Relaxed structures: BaCu2P2

In BaCu2P2, every Cu atom was replaced by Ag or Au. Each began in the structure of BaCu2P2, and the atoms and the lattice relaxed within its symmetry.

BaCu2P2 (I4/mmm), relaxed in SOGGA (VASP):
{"group": "I4/mmm", "cell": {"a": 3.961, "c": 11.533}, "sites": [["Ba", "2a", 0, 0, 0], ["Cu", "4d", 0, 0.5, 0.25], ["P", "4e", 0, 0, 0.3553]]}

BaAg2P2 (I4/mmm), relaxed in SOGGA (VASP):
{"group": "I4/mmm", "cell": {"a": 4.417, "c": 10.225}, "sites": [["Ag", "4d", 0, 0.5, 0.25], ["Ba", "2a", 0, 0, 0], ["P", "4e", 0, 0, 0.3884]]}

BaAu2P2 (I4/mmm), unstable to distortion according to a learned potential, relaxed in SOGGA (VASP):
{"group": "I4/mmm", "cell": {"a": 4.498, "c": 9.872}, "sites": [["Au", "4d", 0, 0.5, 0.25], ["Ba", "2a", 0, 0, 0], ["P", "4e", 0, 0, 0.3853]]}

BaAu2P2 (I4/mmm), held on the lattice of BaCu2P2, relaxed in r2SCAN (VASP):
{"group": "I4/mmm", "cell": {"a": 4.0, "c": 12.024}, "sites": [["Au", "4d", 0, 0.5, 0.25], ["Ba", "2a", 0, 0, 0], ["P", "4e", 0, 0, 0.3794]]}

BaAu2P2 (I4/mmm), held on the lattice of BaCu2P2, relaxed in PBEsol (VASP):
{"group": "I4/mmm", "cell": {"a": 3.975, "c": 11.664}, "sites": [["Au", "4d", 0, 0.5, 0.25], ["Ba", "2a", 0, 0, 0], ["P", "4e", 0, 0, 0.386]]}

BaAu2P2 (I4/mmm), held on the lattice of BaCu2P2, relaxed in SOGGA (VASP):
{"group": "I4/mmm", "cell": {"a": 3.961, "c": 11.531}, "sites": [["Au", "4d", 0, 0.5, 0.25], ["Ba", "2a", 0, 0, 0], ["P", "4e", 0, 0, 0.3872]]}
